Relaxed structures: Mg4Mn4Si3Ge

In Mg4Mn4Si3Ge, a fraction x of the Si atoms was replaced by Sn. Every composition used one cell of 12 atoms with 3 of these sites, and the atoms and the lattice relaxed.

Mg4Mn4Si3Ge (I4mm), spin-polarized, not the ground state, relaxed in LDA (VASP):
{"group": "I4mm", "cell": {"a": 5.325, "c": 12.504}, "sites": [["Ge", "2a", 0, 0, 0.1317], ["Mg", "2a", 0, 0, 0.4188], ["Mg", "2a", 0, 0, 0.9149], ["Mg", "4b", 0, 0.5, 0.0827], ["Mn", "8c", 0.2499, 0.2499, 0.2512], ["Si", "2a", 0, 0, 0.6402], ["Si", "4b", 0, 0.5, 0.3621]]}

Mg4Mn4SnSi2Ge (I4mm), spin-polarized, relaxed in r2SCAN (our DFT code):
{"group": "I4mm", "cell": {"a": 5.745, "c": 13.094}, "sites": [["Ge", "2a", 0, 0, 0.1297], ["Mg", "2a", 0, 0, 0.4102], ["Mg", "2a", 0, 0, 0.9174], ["Mg", "4b", 0, 0.5, 0.0808], ["Mn", "8c", 0.2446, 0.2446, 0.2558], ["Si", "4b", 0, 0.5, 0.3674], ["Sn", "2a", 0, 0, 0.6228]]}

Mg4Mn4SnSi2Ge (I4mm), spin-polarized, relaxed in PBEsol (our DFT code):
{"group": "I4mm", "cell": {"a": 5.472, "c": 12.996}, "sites": [["Ge", "2a", 0, 0, 0.1344], ["Mg", "2a", 0, 0, 0.4105], ["Mg", "2a", 0, 0, 0.9158], ["Mg", "4b", 0, 0.5, 0.0818], ["Mn", "8c", 0.2444, 0.2444, 0.256], ["Si", "4b", 0, 0.5, 0.3627], ["Sn", "2a", 0, 0, 0.6262]]}

Mg4Mn4SnSi2Ge (I4mm), spin-polarized, relaxed in LDA (VASP):
{"group": "I4mm", "cell": {"a": 5.423, "c": 12.739}, "sites": [["Ge", "2a", 0, 0, 0.1345], ["Mg", "2a", 0, 0, 0.4103], ["Mg", "2a", 0, 0, 0.9146], ["Mg", "4b", 0, 0.5, 0.0829], ["Mn", "8c", 0.2436, 0.2436, 0.2557], ["Si", "4b", 0, 0.5, 0.3622], ["Sn", "2a", 0, 0, 0.6272]]}

Mg4Mn4SnSi2Ge (I4mm), spin-polarized, relaxed in HSE06 (our DFT code):
{"group": "I4mm", "cell": {"a": 5.859, "c": 13.464}, "sites": [["Ge", "2a", 0, 0, 0.1252], ["Mg", "2a", 0, 0, 0.4133], ["Mg", "2a", 0, 0, 0.9222], ["Mg", "4b", 0, 0.5, 0.0763], ["Mn", "8c", 0.2443, 0.2443, 0.2551], ["Si", "4b", 0, 0.5, 0.373], ["Sn", "2a", 0, 0, 0.6201]]}

Mg4Mn4Sn2SiGe (Imm2), spin-polarized, relaxed in PBEsol (our DFT code):
{"group": "Imm2", "cell": {"a": 5.574, "b": 5.611, "c": 13.162}, "sites": [["Ge", "2a", 0, 0, 0.1322], ["Mg", "2a", 0, 0, 0.4084], ["Mg", "2a", 0, 0, 0.9139], ["Mg", "2b", 0, 0.5, 0.0817], ["Mg", "2b", 0, 0.5, 0.5947], ["Mn", "8e", 0.2484, 0.2365, 0.2514], ["Si", "2b", 0, 0.5, 0.8591], ["Sn", "2a", 0, 0, 0.6258], ["Sn", "2b", 0, 0.5, 0.3784]]}

Mg4Mn4Sn2SiGe (Imm2), spin-polarized, relaxed in HSE06 (our DFT code):
{"group": "Imm2", "cell": {"a": 5.936, "b": 6.021, "c": 13.651}, "sites": [["Ge", "2a", 0, 0, 0.6251], ["Mg", "2a", 0, 0, 0.4233], ["Mg", "2a", 0, 0, 0.9122], ["Mg", "2b", 0, 0.5, 0.0886], ["Mg", "2b", 0, 0.5, 0.5738], ["Mn", "8e", 0.2486, 0.2633, 0.2511], ["Si", "2b", 0, 0.5, 0.3718], ["Sn", "2a", 0, 0, 0.1194], ["Sn", "2b", 0, 0.5, 0.8814]]}

Mg4Mn4Sn3Ge (I4mm), spin-polarized, relaxed in PBEsol (our DFT code):
{"group": "I4mm", "cell": {"a": 5.703, "c": 13.294}, "sites": [["Ge", "2a", 0, 0, 0.1244], ["Mg", "2a", 0, 0, 0.4102], ["Mg", "2a", 0, 0, 0.9092], ["Mg", "4b", 0, 0.5, 0.0936], ["Mn", "8c", 0.2333, 0.2333, 0.2466], ["Sn", "2a", 0, 0, 0.6316], ["Sn", "4b", 0, 0.5, 0.3755]]}

Mg4Mn4Sn3Ge (I4mm), spin-polarized, relaxed in HSE06 (our DFT code):
{"group": "I4mm", "cell": {"a": 6.079, "c": 13.864}, "sites": [["Ge", "2a", 0, 0, 0.1252], ["Mg", "2a", 0, 0, 0.4107], ["Mg", "2a", 0, 0, 0.9247], ["Mg", "4b", 0, 0.5, 0.0869], ["Mn", "8c", 0.2449, 0.2449, 0.2468], ["Sn", "2a", 0, 0, 0.6172], ["Sn", "4b", 0, 0.5, 0.3805]]}
